Crystal record: Be2Zn (Fd-3m)

This crystal was built from Be2Cu (Fd-3m) by replacing Cu by Zn.

How was it computed?
Structure relaxed by PBE in the program VASP. Relaxed separately: the machine-learned potential MACE-MPA-0.

Computing times, on virtual CPUs of a shared server
Method | k-points | One run
PBE (VASP) | 11×11×11 | 2.4 min on 1 CPU
LAK (VASP) | 11×11×11 | 3.1 min on 6 CPUs
MACE-MPA-0 | n/a | under 1 s on 1 CPU
One run is the wall time to compute the 6-atom cell from scratch, at fixed geometry with those k-points, plus any analysis of its bands, orbitals and charges, which differs between methods.

The density of states is a broadened average over interpolated bands, and can be 20% or more from the value at the Fermi level itself.

Where are the atoms?
The crystal is cubic (Fd-3m). Its primitive cell in extended XYZ format, in Å:
6
Lattice="0 3.1083 3.1083 3.1083 0 3.1083 3.1083 3.1083 0" pbc="T T T"
Be 2.331 0.777 2.331
Be 2.331 2.331 0.777
Be 0.777 2.331 2.331
Be 0.777 0.777 0.777
Zn 4.663 4.663 4.663
Zn 3.108 3.108 3.108

What does the calculation predict?
Formation energy (eV/atom): PBE gives 0.066, MACE-MPA-0 gives 0.057
Volume per atom (Å³): PBE gives 10.01, MACE-MPA-0 gives 9.54
Bulk modulus (GPa): PBE gives 111, MACE-MPA-0 gives 130
Density of states at E_F (states/eV per atom): PBE gives 0.13
Shear modulus (GPa): PBE gives 73, MACE-MPA-0 gives 90
Debye temperature from elasticity (K): PBE gives 611, MACE-MPA-0 gives 669
Highest phonon at Γ (cm⁻¹): PBE gives 743, MACE-MPA-0 gives 597

It has no band gap in PBE.

What is known of its stability?
At 0 K, PBE finds no imaginary vibration at the zone centre. In PBE it is unstable against its elements.